Relaxed structures from a DFT study of Ag on Ge's site in GeSi (F-43m)

They can include metastable forms and reference structures, such as a clean host or a free molecule. Learned potentials proposed many of the starting structures, and made any amorphous part.

A periodic cell (AgGe26Si27, charge -3), relaxed in r2SCAN:
54
Lattice="-8.3202 0 8.3202 0 8.3202 8.3202 -8.3202 8.3202 0" pbc="T T T"
Si -6.935 6.945 4.115
Si -9.712 9.722 4.142
Si -4.162 4.183 4.158
Ge -8.319 8.318 5.532
Ge -5.558 5.569 5.552
Ge -11.082 11.113 5.557
Si -6.925 4.132 6.924
Si -9.706 6.931 6.932
Si -4.122 6.94 6.935
Si -12.497 9.721 6.926
Si -6.927 9.715 6.929
Si -9.699 12.532 6.942
Ge -8.319 5.52 8.32
Ge -11.105 8.318 8.318
Ge -5.532 8.318 8.321
Ge -8.319 11.106 8.32
Ag -8.323 16.605 8.332
Ge -13.881 11.066 8.371
Ge -11.076 13.883 8.382
Si -15.316 9.658 9.642
Si -9.715 4.133 9.715
Si -12.521 6.943 9.701
Si -6.932 6.93 9.707
Si -9.711 9.715 9.713
Si -4.14 9.721 9.714
Si -12.485 12.469 9.68
Si -6.941 12.538 9.696
Si -9.698 15.314 9.694
Ge -11.087 5.57 11.084
Ge -8.317 8.317 11.107
Ge -13.898 8.385 11.058
Ge -16.587 11.065 11.077
Ge -11.107 11.092 11.116
Ge -5.56 11.113 11.078
Ge -13.868 13.836 11.095
Ge -8.383 13.89 11.07
Ge -11.105 16.597 11.109
Si -9.704 6.942 12.519
Si -12.477 9.662 12.485
Si -6.926 9.722 12.498
Si -15.285 12.473 12.476
Si -9.668 12.468 12.489
Si -12.481 15.247 12.486
Ge -11.058 8.38 13.902
Ge -13.847 11.095 13.852
Ge -8.371 11.059 13.887
Ge -11.089 13.832 13.867
Ge -16.579 13.889 13.89
Ge -13.861 16.596 13.86
Si -9.635 9.646 15.324
Si -12.469 12.47 15.288
Si -15.277 15.321 15.274
Ge -11.071 11.061 16.587
Ge -13.889 13.89 16.573

A periodic cell (AgGe26Si27, charge -1), relaxed in r2SCAN:
54
Lattice="-8.3202 0 8.3202 0 8.3202 8.3202 -8.3202 8.3202 0" pbc="T T T"
Ge -2.793 5.551 2.757
Si -6.928 6.939 4.134
Si -9.692 9.708 4.13
Si -4.171 4.157 4.151
Ge -2.805 2.729 5.522
Ge -0.027 5.512 5.527
Ge -5.553 5.551 5.541
Ge -8.323 8.311 5.53
Si -6.94 4.152 6.925
Si -9.715 6.938 6.929
Si -4.14 6.94 6.911
Si -6.932 9.702 6.917
Si -9.735 12.435 6.905
Si -12.521 9.703 6.951
Ag -8.317 0.042 8.314
Ge -8.33 5.541 8.313
Ge -11.117 8.309 8.319
Ge -5.542 8.309 8.303
Ge -8.333 11.073 8.31
Ge -11.091 13.844 8.3
Ge -5.568 13.842 8.318
Ge -13.882 11.107 8.356
Si -9.626 15.149 9.634
Si -9.72 4.152 9.699
Si -12.523 6.941 9.707
Si -6.943 6.938 9.696
Si -15.28 9.702 9.708
Si -9.728 9.702 9.707
Si -4.143 9.703 9.676
Si -6.929 12.437 9.713
Si -12.487 12.483 9.702
Ge -2.71 8.313 11.019
Ge -8.291 2.797 11.089
Ge -5.551 5.555 11.087
Ge -8.34 8.308 11.093
Ge -13.889 8.372 11.08
Ge -11.112 11.093 11.101
Ge -5.54 11.052 11.099
Ge -8.314 13.835 11.093
Si -9.735 6.935 12.487
Si -12.486 9.678 12.475
Si -6.967 9.705 12.492
Si -15.257 12.481 12.471
Si -9.714 12.481 12.478
Si -12.488 15.262 12.474
Ge -13.86 11.093 13.85
Ge -5.629 8.311 13.926
Ge -11.087 8.371 13.867
Ge -8.367 11.107 13.86
Ge -11.105 13.872 13.859
Si -9.694 9.694 15.248
Si -12.484 12.48 15.251
Si -15.355 15.142 15.307
Ge -11.093 11.099 16.591

A periodic cell (AgGe26Si27, charge -1, atomic moments summing to 1 μB), relaxed in r2SCAN:
54
Lattice="-8.3202 0 8.3202 0 8.3202 8.3202 -8.3202 8.3202 0" pbc="T T T"
Ge -2.781 0.02 2.782
Ge -5.554 2.791 2.764
Ge -8.338 5.567 2.774
Si -4.16 4.169 4.16
Si -6.925 6.935 4.164
Si -9.702 9.72 4.17
Ge -5.54 0.021 5.537
Ge -2.766 2.792 5.556
Ge -5.559 5.529 5.562
Ge -8.319 8.316 5.55
Si -6.943 4.119 6.937
Si -9.703 6.928 6.938
Si -4.16 6.938 6.924
Si -12.473 9.72 6.939
Si -6.934 9.716 6.935
Si -9.701 12.512 6.939
Ag -8.323 0.059 8.319
Ge -8.32 5.52 8.32
Ge -13.87 5.569 8.303
Ge -2.765 5.573 8.335
Ge -11.091 8.317 8.322
Ge -5.549 8.316 8.319
Ge -8.318 11.108 8.322
Ge -13.872 11.066 8.353
Si -9.702 4.118 9.698
Si -12.477 6.935 9.715
Si -6.939 6.929 9.702
Si -9.705 9.716 9.706
Si -4.165 9.721 9.698
Si -12.479 12.48 9.702
Si -6.937 12.516 9.703
Si -9.706 15.274 9.726
Si -15.215 9.64 9.753
Ge -11.079 5.529 11.08
Ge -13.837 8.327 11.124
Ge -8.322 8.316 11.091
Ge -16.607 11.067 11.092
Ge -11.094 11.096 11.098
Ge -13.869 13.86 11.092
Si -9.716 6.938 12.479
Si -12.479 9.707 12.482
Si -6.941 9.724 12.473
Si -15.259 12.481 12.482
Si -9.697 12.482 12.481
Si -12.48 15.249 12.481
Ge -11.118 8.335 13.841
Ge -8.304 5.572 13.873
Ge -13.863 11.096 13.866
Ge -8.364 11.069 13.866
Ge -11.092 13.858 13.868
Si -9.738 9.65 15.215
Si -15.24 15.276 15.249
Si -12.479 12.481 15.264
Ge -11.09 11.067 16.597

A periodic cell (AgGe26Si27, charge +1), relaxed in r2SCAN:
54
Lattice="-8.3202 0 8.3202 0 8.3202 8.3202 -8.3202 8.3202 0" pbc="T T T"
Ge -2.793 0.081 2.791
Ge -2.751 5.489 2.754
Ge -8.312 5.592 2.776
Ge -8.291 11.058 2.777
Ge -5.459 8.273 2.863
Si -4.16 4.146 4.159
Si -6.916 6.92 4.203
Si -9.691 9.716 4.197
Ge -5.532 0.081 5.526
Ge -2.845 8.284 5.476
Ge -5.565 5.487 5.569
Ge -11.089 5.561 5.551
Ge -8.31 8.315 5.568
Ge -11.079 11.121 5.562
Ge -5.551 11.106 5.556
Si -6.959 4.093 6.948
Si -9.693 6.925 6.947
Si -4.197 6.924 6.916
Si -6.939 9.724 6.941
Si -9.698 12.514 6.941
Si -12.447 9.714 6.951
Ag -8.316 0.161 8.324
Ge -8.322 5.511 8.32
Ge -13.87 5.596 8.33
Ge -2.765 5.6 8.308
Ge -11.074 8.314 8.329
Ge -5.566 8.314 8.31
Ge -13.872 11.053 8.344
Ge -8.32 11.122 8.321
Ge -2.776 11.056 8.282
Si -9.689 4.091 9.685
Si -12.439 6.921 9.724
Si -6.951 6.927 9.689
Si -9.702 9.724 9.699
Si -4.192 9.718 9.685
Si -12.48 12.485 9.72
Si -6.941 12.516 9.7
Si -15.136 9.585 9.84
Si -9.73 15.284 9.752
Ge -5.556 5.563 11.084
Ge -8.332 8.314 11.072
Ge -11.085 11.108 11.089
Ge -5.562 11.119 11.077
Si -9.725 6.925 12.442
Si -6.955 9.719 12.444
Si -12.473 9.737 12.486
Si -15.24 12.487 12.485
Si -9.713 12.493 12.475
Si -12.482 15.237 12.479
Ge -8.331 5.596 13.868
Ge -8.362 11.062 13.856
Si -9.806 9.601 15.139
Si -12.481 12.489 15.247
Si -15.216 15.282 15.221

A periodic cell (AgGe26Si27, charge -2, atomic moments summing to 0.5 μB), relaxed in r2SCAN:
54
Lattice="-8.3202 0 8.3202 0 8.3202 8.3202 -8.3202 8.3202 0" pbc="T T T"
Ge -5.545 2.769 2.775
Si -6.931 6.947 4.129
Si -9.7 9.718 4.141
Si -4.162 4.178 4.159
Ge -2.78 2.768 5.543
Ge -5.552 5.567 5.548
Ge -8.319 8.319 5.536
Si -6.927 4.151 6.929
Si -9.706 6.938 6.935
Si -4.13 6.944 6.929
Si -12.502 9.717 6.942
Si -6.927 9.711 6.929
Si -9.712 12.487 6.927
Ag -8.316 0.021 8.326
Ge -8.318 5.537 8.321
Ge -11.104 8.319 8.322
Ge -5.535 8.317 8.319
Ge -8.32 11.094 8.32
Ge -11.087 13.861 8.343
Ge -13.873 11.095 8.364
Si -9.711 4.151 9.712
Si -12.513 6.947 9.708
Si -6.932 6.938 9.708
Si -15.282 9.698 9.688
Si -9.711 9.712 9.713
Si -4.14 9.717 9.7
Si -12.482 12.479 9.7
Si -6.93 12.491 9.71
Si -9.661 15.223 9.665
Ge -11.094 5.566 11.086
Ge -8.321 8.318 11.105
Ge -13.887 8.378 11.075
Ge -16.6 11.097 11.09
Ge -11.103 11.092 11.11
Ge -13.863 13.862 11.097
Ge -8.345 13.861 11.089
Ge -11.061 16.618 11.063
Si -9.712 6.943 12.507
Si -12.477 9.674 12.483
Si -6.94 9.718 12.499
Si -15.261 12.479 12.478
Si -9.692 12.477 12.489
Si -12.478 15.264 12.483
Ge -11.072 8.375 13.886
Ge -13.85 11.092 13.856
Ge -8.36 11.09 13.877
Ge -16.617 13.859 13.869
Ge -11.094 13.858 13.867
Ge -13.9 16.618 13.898
Si -9.673 9.687 15.281
Si -12.472 12.477 15.269
Si -15.303 15.224 15.294
Ge -11.081 11.089 16.599
Ge -13.875 13.864 16.613

A periodic cell (AgGe26Si27, atomic moments summing to 0.5 μB), relaxed in r2SCAN:
54
Lattice="-8.3202 0 8.3202 0 8.3202 8.3202 -8.3202 8.3202 0" pbc="T T T"
Ge -2.762 0.029 2.746
Ge -8.32 5.543 2.777
Ge -2.778 5.514 2.76
Ge -5.521 8.317 2.81
Ge -8.305 11.077 2.771
Si -4.174 4.145 4.155
Si -6.93 6.923 4.166
Si -9.703 9.704 4.165
Ge -2.79 2.761 5.543
Ge -0.025 5.549 5.54
Ge -8.325 8.305 5.547
Ge -5.555 11.092 5.545
Ge -5.585 0.028 5.563
Ge -5.566 5.515 5.554
Si -6.959 4.117 6.931
Si -9.711 6.925 6.938
Si -4.175 6.928 6.912
Si -12.489 9.7 6.948
Si -6.944 9.703 6.929
Si -9.723 12.469 6.926
Ag -8.334 0.077 8.315
Ge -8.333 5.519 8.316
Ge -2.778 5.556 8.305
Ge -11.104 8.302 8.325
Ge -5.561 8.304 8.307
Ge -13.887 11.072 8.341
Ge -8.331 11.09 8.316
Ge -5.562 13.868 8.324
Si -9.715 4.116 9.691
Si -12.489 6.923 9.718
Si -6.955 6.926 9.693
Si -9.72 9.704 9.701
Si -4.174 9.704 9.679
Si -12.495 12.473 9.707
Si -6.941 12.47 9.707
Si -9.691 15.204 9.707
Si -15.214 9.638 9.771
Ge -5.564 5.549 11.084
Ge -8.342 8.305 11.085
Ge -11.106 11.092 11.091
Ge -5.558 11.077 11.088
Si -9.737 6.926 12.469
Si -12.488 9.704 12.479
Si -6.968 9.707 12.47
Si -15.259 12.473 12.477
Si -9.721 12.477 12.475
Si -12.492 15.238 12.476
Ge -11.134 8.327 13.832
Ge -8.375 11.08 13.856
Ge -11.102 13.867 13.866
Si -9.759 9.65 15.193
Si -12.489 12.477 15.248
Si -15.278 15.205 15.264
Ge -11.104 11.074 16.594

A periodic cell (AgGe63Si64, charge -1), relaxed in r2SCAN:
128
Lattice="-11.0936 0 11.0936 0 11.0936 11.0936 -11.0936 11.0936 0" pbc="T T T"
Ge -13.768 11.096 2.681
Ge -11.078 8.286 2.79
Ge -5.563 8.33 2.765
Si -9.693 9.717 4.143
Si -12.451 12.493 4.133
Si -4.159 4.16 4.156
Si -6.937 6.933 4.158
Ge -2.773 2.758 5.53
Ge -5.548 5.547 5.545
Ge 0 5.55 5.549
Ge -13.861 8.328 5.539
Ge -8.323 8.326 5.544
Ge -11.087 11.093 5.532
Si -6.939 4.161 6.933
Si -9.708 6.936 6.93
Si -4.161 6.934 6.932
Si -12.477 9.718 6.927
Si -6.923 9.71 6.924
Si -15.263 12.482 6.932
Si -9.706 12.482 6.926
Si -12.482 15.243 6.918
Ge -5.575 2.756 8.326
Ge -8.326 5.546 8.326
Ge -2.792 5.513 8.306
Ge -13.87 5.566 8.318
Ge -16.654 8.33 8.327
Ge -11.094 8.326 8.316
Ge -5.538 8.329 8.324
Ge -0.02 8.281 8.295
Ge -13.873 11.094 8.317
Ge -8.313 11.095 8.312
Ge -11.094 13.864 8.316
Si -9.714 4.148 9.709
Si -12.477 6.943 9.711
Si -6.93 6.937 9.705
Si -15.264 9.718 9.712
Si -9.704 9.713 9.702
Si -4.131 9.72 9.692
Si -18.069 12.485 9.739
Si -12.485 12.481 9.704
Si -6.926 12.482 9.702
Si -15.274 15.24 9.705
Si -9.708 15.254 9.704
Si -12.501 17.992 9.684
Ag -11.09 0.066 11.091
Ge -11.095 5.544 11.093
Ge -5.544 5.55 11.096
Ge -13.874 8.326 11.094
Ge -8.316 8.327 11.092
Ge -16.66 11.093 11.101
Ge -11.095 11.094 11.092
Ge -5.53 11.093 11.082
Ge -19.427 13.886 11.144
Ge -13.873 13.865 11.094
Ge -8.318 13.864 11.09
Ge -11.096 16.64 11.092
Ge -13.855 19.398 11.082
Ge -8.334 19.399 11.096
Si -4.125 12.487 12.446
Si -12.375 20.699 12.413
Si -12.478 4.148 12.476
Si -15.263 6.938 12.479
Si -9.713 6.945 12.473
Si -18.062 9.722 12.488
Si -12.487 9.713 12.483
Si -6.925 9.719 12.472
Si -20.815 12.492 12.509
Si -15.264 12.481 12.481
Si -9.707 12.481 12.48
Si -6.92 15.242 12.477
Si -18.027 15.274 12.482
Si -12.483 15.254 12.479
Si -15.254 18.025 12.471
Si -9.691 17.996 12.496
Ge -13.866 5.547 13.858
Ge -8.318 5.57 13.868
Ge -11.096 8.327 13.869
Ge -5.535 8.331 13.857
Ge -19.414 11.149 13.876
Ge -13.878 11.095 13.872
Ge -8.318 11.093 13.867
Ge -22.142 13.908 13.882
Ge -16.65 13.873 13.869
Ge -11.098 13.865 13.868
Ge -5.526 13.851 13.857
Ge -13.869 16.645 13.868
Ge -8.308 16.611 13.876
Si -15.212 20.811 15.213
Si -12.483 6.935 15.253
Si -15.27 9.71 15.257
Si -9.714 9.718 15.258
Si -18.019 12.476 15.264
Si -12.486 12.481 15.258
Si -6.93 12.482 15.252
Si -9.709 15.244 15.264
Si -20.796 15.284 15.266
Si -15.256 15.254 15.253
Si -18.022 18.045 15.253
Si -12.476 18.016 15.263
Ge -13.87 8.325 16.638
Ge -8.327 8.329 16.645
Ge -16.642 11.115 16.639
Ge -5.549 11.092 16.639
Ge -19.411 13.874 16.635
Ge -13.871 13.873 16.645
Ge -11.097 16.644 16.636
Ge -16.64 16.652 16.64
Ge -11.105 11.092 16.652
Ge -8.325 13.853 16.653
Si -12.5 9.715 18.04
Si -15.264 12.475 18.014
Si -9.739 12.492 18.05
Si -18.025 15.254 18.026
Si -12.484 15.281 18.014
Si -20.806 18.015 18.013
Si -15.258 18.044 18.027
Si -18.071 20.81 18.065
Ge -13.87 11.148 19.402
Ge -16.631 13.873 19.41
Ge -11.141 13.902 19.4
Ge -19.413 16.645 19.411
Ge -8.423 11.095 19.502
Si -12.471 12.488 20.774
Si -15.256 15.274 20.799
Si -18.028 18.024 20.807
Si -20.912 20.694 20.86
Ge -13.857 13.885 22.135
Ge -16.646 16.644 22.181

A periodic cell (AgGe63Si64, charge +1), relaxed in r2SCAN:
128
Lattice="-11.0936 0 11.0936 0 11.0936 11.0936 -11.0936 11.0936 0" pbc="T T T"
Ge -2.779 0.05 2.779
Ge -2.761 5.508 2.76
Ge -8.321 5.553 2.77
Ge -5.528 8.299 2.778
Ge -11.078 8.358 2.767
Ge -11.068 13.828 2.768
Ge -8.226 11.071 2.868
Si -4.16 4.147 4.158
Si -6.93 6.926 4.162
Si -9.686 9.701 4.193
Si -12.466 12.484 4.183
Ge -5.547 0.028 5.544
Ge -5.547 5.535 5.546
Ge 0 5.55 5.55
Ge -13.863 8.33 5.549
Ge -2.779 8.299 5.526
Ge -5.546 11.084 5.546
Ge -8.312 8.298 5.568
Ge -11.084 11.089 5.563
Ge -13.865 13.873 5.558
Ge -8.312 13.869 5.556
Si -6.935 4.147 6.932
Si -9.707 6.911 6.945
Si -4.163 6.926 6.928
Si -12.472 9.702 6.943
Si -6.935 9.706 6.937
Si -15.242 12.475 6.945
Si -9.703 12.486 6.942
Si -12.477 15.26 6.939
Ge -2.862 11.083 8.227
Ge -8.316 0.05 8.309
Ge -8.332 5.508 8.331
Ge -2.772 5.555 8.321
Ge -16.638 8.331 8.322
Ge -11.09 8.307 8.325
Ge -5.563 8.299 8.316
Ge -13.856 11.088 8.329
Ge -8.323 11.091 8.323
Ge -16.631 13.872 8.321
Ge -11.092 13.874 8.324
Si -9.729 4.109 9.719
Si -12.478 6.919 9.707
Si -6.947 6.913 9.706
Si -15.243 9.703 9.713
Si -9.709 9.701 9.707
Si -4.186 9.708 9.685
Si -18.007 12.482 9.719
Si -12.477 12.486 9.71
Si -6.941 12.486 9.701
Si -15.249 15.259 9.708
Si -9.705 15.265 9.705
Si -12.477 18.036 9.707
Ag -11.094 0.155 11.091
Ge -11.094 5.527 11.092
Ge -5.544 5.549 11.092
Ge -16.643 5.551 11.091
Ge -13.861 8.307 11.096
Ge -8.327 8.308 11.089
Ge -19.428 8.364 11.107
Ge -2.751 8.372 11.075
Ge -16.625 11.089 11.1
Ge -11.094 11.093 11.092
Ge -5.561 11.09 11.083
Ge -19.43 13.82 11.114
Ge -13.863 13.874 11.094
Ge -8.324 13.874 11.09
Ge -11.092 16.651 11.094
Si -12.464 4.107 12.46
Si -15.241 6.912 12.48
Si -9.711 6.92 12.475
Si -17.998 9.703 12.498
Si -12.479 9.701 12.476
Si -6.944 9.703 12.469
Si -15.247 12.486 12.482
Si -9.711 12.486 12.474
Si -4.178 12.484 12.461
Si -18.028 15.24 12.489
Si -12.482 15.265 12.48
Si -6.938 15.26 12.474
Si -15.247 18.046 12.48
Si -9.708 18.037 12.478
Si -12.486 20.831 12.51
Si -20.697 12.371 12.598
Ge -11.098 8.308 13.859
Ge -5.55 8.332 13.861
Ge -13.864 11.091 13.861
Ge -8.33 11.088 13.854
Ge -16.634 13.868 13.872
Ge -11.096 13.874 13.861
Ge -5.556 13.872 13.861
Ge -19.415 16.634 13.865
Ge -13.861 16.665 13.862
Si -12.48 6.912 15.239
Si -15.25 9.706 15.249
Si -9.716 9.704 15.24
Si -12.485 12.486 15.242
Si -6.946 12.476 15.238
Si -15.251 15.269 15.248
Si -9.711 15.261 15.246
Si -18.029 18.025 15.248
Si -17.982 12.488 15.299
Si -20.789 15.245 15.26
Si -12.479 18.041 15.252
Si -15.255 20.791 15.254
Ge -8.324 8.33 16.632
Ge -11.103 11.091 16.622
Ge -13.874 13.87 16.629
Ge -8.324 13.873 16.626
Ge -11.095 16.644 16.635
Ge -16.64 16.653 16.639
Si -12.501 9.706 17.996
Si -15.296 12.489 17.981
Si -9.724 12.487 18.003
Si -12.489 15.25 18.014
Si -18.028 15.269 18.031
Si -20.799 18.044 18.028
Si -15.251 18.027 18.029
Si -18.026 20.79 18.022
Ge -11.11 8.365 19.424
Ge -11.129 13.836 19.409
Ge -16.646 13.869 19.406
Ge -13.868 16.633 19.41
Ge -19.418 16.665 19.418
Si -12.577 12.384 20.687
Si -15.258 15.246 20.79
Si -18.029 18.043 20.799
Si -20.781 20.831 20.779
Ge -13.86 13.828 22.153

A periodic cell (AgGe63Si64, charge -2, atomic moments summing to 0.5 μB), relaxed in r2SCAN:
128
Lattice="-11.0936 0 11.0936 0 11.0936 11.0936 -11.0936 11.0936 0" pbc="T T T"
Si -9.703 9.719 4.128
Si -12.466 12.488 4.128
Si -4.159 4.165 4.157
Si -6.937 6.941 4.157
Ge -2.767 2.763 5.532
Ge -5.548 5.551 5.545
Ge -13.865 8.322 5.541
Ge -8.329 8.335 5.537
Ge -11.092 11.094 5.527
Si -6.937 4.165 6.935
Si -9.706 6.936 6.925
Si -4.16 6.94 6.933
Si -12.478 9.716 6.926
Si -6.926 9.713 6.924
Si -15.258 12.487 6.93
Si -9.71 12.481 6.925
Si -12.484 15.255 6.923
Ge -5.564 2.762 8.328
Ge -8.329 5.546 8.327
Ge -13.868 5.55 8.319
Ge -11.095 8.322 8.316
Ge -5.539 8.334 8.327
Ge -13.87 11.095 8.318
Ge -8.315 11.098 8.314
Ge -11.093 13.87 8.316
Ge -13.869 16.633 8.318
Si -9.71 4.142 9.708
Si -12.477 6.936 9.71
Si -6.928 6.936 9.704
Si -15.262 9.716 9.71
Si -9.704 9.711 9.703
Si -4.129 9.718 9.701
Si -18.062 12.487 9.722
Si -12.482 12.485 9.705
Si -6.925 12.481 9.709
Si -15.265 15.254 9.703
Si -9.708 15.261 9.707
Si -12.489 18.031 9.699
Ag -11.092 0.04 11.095
Ge -11.094 5.537 11.093
Ge -13.872 8.322 11.093
Ge -8.317 8.322 11.094
Ge -16.661 11.094 11.095
Ge -11.094 11.094 11.093
Ge -5.528 11.093 11.091
Ge -19.418 13.879 11.142
Ge -13.872 13.87 11.094
Ge -8.317 13.87 11.092
Ge -16.638 16.643 11.101
Ge -11.094 16.651 11.093
Ge -13.864 19.406 11.113
Si -12.426 20.762 12.43
Si -12.479 4.142 12.478
Si -15.263 6.937 12.481
Si -9.711 6.936 12.476
Si -18.063 9.72 12.483
Si -12.484 9.711 12.483
Si -6.927 9.716 12.476
Si -20.816 12.483 12.474
Si -15.263 12.481 12.477
Si -9.706 12.485 12.481
Si -4.127 12.487 12.464
Si -18.022 15.269 12.474
Si -12.48 15.261 12.478
Si -6.925 15.256 12.481
Si -15.26 18.025 12.471
Si -9.702 18.035 12.485
Ge -13.818 22.164 13.819
Ge -13.861 5.547 13.858
Ge -8.318 5.553 13.869
Ge -16.653 8.335 13.857
Ge -11.093 8.322 13.87
Ge -5.54 8.323 13.865
Ge -13.873 11.097 13.872
Ge -8.318 11.094 13.869
Ge -19.422 11.152 13.861
Ge -22.141 13.883 13.868
Ge -16.649 13.869 13.869
Ge -11.096 13.87 13.87
Ge -5.533 13.857 13.858
Ge -13.869 16.647 13.87
Ge -8.322 16.635 13.865
Ge -11.113 19.405 13.867
Si -15.237 20.815 15.237
Si -12.483 6.936 15.259
Si -15.265 9.713 15.26
Si -9.711 9.716 15.26
Si -18.022 12.47 15.259
Si -12.479 12.481 15.261
Si -6.931 12.488 15.255
Si -20.807 15.271 15.26
Si -15.252 15.251 15.252
Si -9.707 15.257 15.262
Si -18.026 18.037 15.254
Si -12.47 18.024 15.26
Ge -13.861 8.334 16.646
Ge -8.322 8.323 16.646
Ge -16.64 11.117 16.64
Ge -5.548 11.091 16.64
Ge -19.412 13.87 16.632
Ge -13.868 13.869 16.65
Ge -22.18 16.643 16.643
Ge -16.64 16.641 16.641
Ge -11.104 16.643 16.638
Ge -11.096 11.094 16.658
Ge -8.328 13.858 16.652
Si -15.257 12.469 18.023
Si -18.029 15.251 18.029
Si -12.473 15.268 18.022
Si -20.811 18.023 18.019
Si -15.253 18.036 18.028
Si -18.044 20.815 18.043
Si -12.487 9.718 18.055
Si -9.722 12.488 18.057
Ge -13.86 11.149 19.419
Ge -16.631 13.869 19.412
Ge -11.14 13.879 19.415
Ge -19.411 16.648 19.411
Ge -22.171 19.402 19.41
Ge -16.647 19.416 19.415
Ge -19.465 22.163 19.461
Si -12.464 12.478 20.809
Si -15.257 15.267 20.808
Si -18.022 18.025 20.81
Si -20.861 20.761 20.846
Ge -13.862 13.876 22.139
Ge -16.644 16.642 22.177
Ge -19.42 19.409 22.164

A periodic cell (AgGe63Si64, atomic moments summing to 0.5 μB), relaxed in r2SCAN:
128
Lattice="-11.0936 0 11.0936 0 11.0936 11.0936 -11.0936 11.0936 0" pbc="T T T"
Ge -8.329 8.332 0.012
Ge -2.729 0.031 2.732
Ge -8.316 5.538 2.777
Ge -2.766 5.528 2.763
Ge -11.079 8.321 2.782
Ge -5.541 8.315 2.773
Si -4.161 4.157 4.159
Si -6.934 6.934 4.16
Si -9.69 9.709 4.171
Si -12.462 12.49 4.162
Ge -5.548 0.015 5.546
Ge -2.773 2.773 5.547
Ge -5.548 5.547 5.546
Ge -13.864 8.331 5.543
Ge -2.775 8.315 5.538
Ge -11.087 11.093 5.549
Ge 0 5.553 5.55
Ge -8.318 8.313 5.558
Si -6.936 4.157 6.933
Si -9.708 6.925 6.938
Si -4.162 6.934 6.932
Si -12.477 9.712 6.934
Si -6.929 9.71 6.933
Si -15.253 12.481 6.938
Si -9.706 12.486 6.935
Si -12.481 15.255 6.931
Ge -5.552 2.772 8.323
Ge -8.33 5.529 8.329
Ge -2.779 5.54 8.317
Ge -13.871 5.557 8.317
Ge -16.648 8.333 8.324
Ge -11.093 8.32 8.32
Ge -5.551 8.316 8.322
Ge -0.016 8.332 8.32
Ge -13.867 11.092 8.322
Ge -8.32 11.095 8.319
Ge -11.094 13.872 8.322
Ge -8.367 0.032 8.36
Si -9.725 4.13 9.712
Si -12.479 6.935 9.709
Si -6.94 6.927 9.707
Si -15.255 9.712 9.711
Si -9.707 9.709 9.706
Si -4.161 9.718 9.691
Si -18.032 12.486 9.727
Si -12.482 12.484 9.706
Si -6.935 12.486 9.704
Si -15.259 15.254 9.708
Si -9.706 15.261 9.705
Si -12.486 18.019 9.7
Ag -11.1 0.111 11.089
Ge -11.096 5.538 11.092
Ge -5.543 5.553 11.094
Ge -13.869 8.32 11.094
Ge -8.321 8.32 11.092
Ge -2.755 8.345 11.08
Ge -16.641 11.093 11.101
Ge -11.095 11.096 11.092
Ge -5.547 11.094 11.086
Ge -19.428 13.854 11.123
Ge -13.867 13.872 11.094
Ge -8.322 13.872 11.092
Ge -11.093 16.645 11.094
Si -12.473 4.129 12.465
Si -15.251 6.926 12.479
Si -9.712 6.934 12.475
Si -18.024 9.711 12.495
Si -12.482 9.708 12.479
Si -6.935 9.713 12.473
Si -15.255 12.486 12.481
Si -9.709 12.484 12.478
Si -4.153 12.49 12.455
Si -18.03 15.259 12.484
Si -12.484 15.261 12.481
Si -6.929 15.254 12.477
Si -15.25 18.039 12.476
Si -9.701 18.018 12.488
Si -12.433 20.768 12.473
Si -20.746 12.43 12.556
Ge -8.321 5.556 13.867
Ge -11.096 8.319 13.865
Ge -5.542 8.334 13.86
Ge -19.363 11.105 13.922
Ge -13.87 11.095 13.866
Ge -8.324 11.092 13.863
Ge -22.157 13.865 13.868
Ge -16.642 13.874 13.869
Ge -11.096 13.872 13.865
Ge -5.542 13.864 13.861
Ge -13.867 16.657 13.865
Si -12.482 6.926 15.246
Si -6.938 12.48 15.246
Si -15.235 20.804 15.235
Si -15.258 9.71 15.255
Si -9.714 9.712 15.25
Si -18.001 12.486 15.281
Si -12.483 12.486 15.25
Si -20.796 15.264 15.259
Si -15.254 15.263 15.251
Si -9.71 15.255 15.257
Si -18.028 18.039 15.251
Si -12.478 18.03 15.259
Ge -8.326 8.333 16.642
Ge -16.642 11.102 16.64
Ge -11.101 11.094 16.638
Ge -19.412 13.874 16.642
Ge -13.871 13.874 16.637
Ge -8.323 13.865 16.64
Ge -11.098 16.647 16.635
Ge -16.642 16.655 16.638
Si -12.499 9.715 18.02
Si -15.282 12.487 17.997
Si -9.732 12.494 18.027
Si -18.029 15.264 18.028
Si -12.487 15.27 18.014
Si -20.804 18.034 18.024
Si -15.257 18.038 18.027
Si -18.049 20.805 18.044
Ge -13.917 11.117 19.36
Ge -16.642 13.874 19.409
Ge -11.14 13.873 19.402
Ge -19.416 16.657 19.414
Si -12.532 12.444 20.728
Si -15.259 15.264 20.795
Si -18.028 18.034 20.804
Si -20.831 20.768 20.825
Ge -13.864 13.862 22.141
Ge -16.646 16.646 22.182
